Li2AuAl3O6 (C2/m)

This crystal was built from Li2CuAl3O6 (C2/m; itself made from LiAlO2 by substitution) by replacing Cu by Au.

How was it computed?
The geometry is from PBE (VASP, 520 eV cutoff) under symmetry constraints. Single-point runs followed with r2SCAN (VASP). Values from the machine-learned potential SevenNet-l3i5 follow a separate relaxation.

Computing times, on virtual CPUs of a shared server
Method | k-points | One run
PBE (VASP) | 8×8×8 | 3.2 min on 2 CPUs
r2SCAN (VASP) | 8×8×8 | 6.6 min on 8 CPUs
SevenNet-l3i5 | n/a | 1.3 s on 1 CPU
One run is the wall time to compute the 12-atom cell from scratch, at fixed geometry with those k-points, plus any analysis of its bands, orbitals and charges, which differs between methods.

The cell's proportions changed by 47% as it relaxed. In PBE, the conduction edge lies off the points of symmetry and was only roughly located, which at times puts the electron mass 10% or more off.

What does the calculation predict?
Property | Method and value
Band gap (eV) | PBE gives 2.36, r2SCAN gives 2.72
Formation energy (eV/atom) | PBE gives −2.345, SevenNet-l3i5 gives −2.348
Volume per atom (Å³) | PBE gives 10.55, SevenNet-l3i5 gives 10.54
Bulk modulus (GPa) | SevenNet-l3i5 gives 142
Harmonic-mean electron mass (m_e) | PBE gives 0.695
Harmonic-mean hole mass (m_e) | PBE gives 0.37

In PBE the gap is indirect; the valence edge is mainly Au d.

What is known of its stability?
At 0 K, SevenNet-l3i5 finds no imaginary vibration in a supercell of 48 atoms.

Where are the atoms?
The crystal is monoclinic (C2/m). Its primitive cell in POSCAR format:
Li2AuAl3O6
1.0
0 -2.9171 0
-7.0454 1.4585 -1.0623
-3.4768 1.4585 -6.6851
Li O Al Au
2 6 3 1
Direct
0.3488 0.5011 0.1966
0.6512 0.4989 0.8034
0.0788 0.8478 0.3099
0.2638 0.1781 0.3495
0.7362 0.8219 0.6505
0.9212 0.1522 0.6901
0.4057 0.8225 0.9889
0.5943 0.1775 0.0111
0.6736 0.0222 0.3251
0.3264 0.9778 0.6749
0 0 0
0 0.5 0.5

Al has 6 O at 1.91 to 1.98 Å.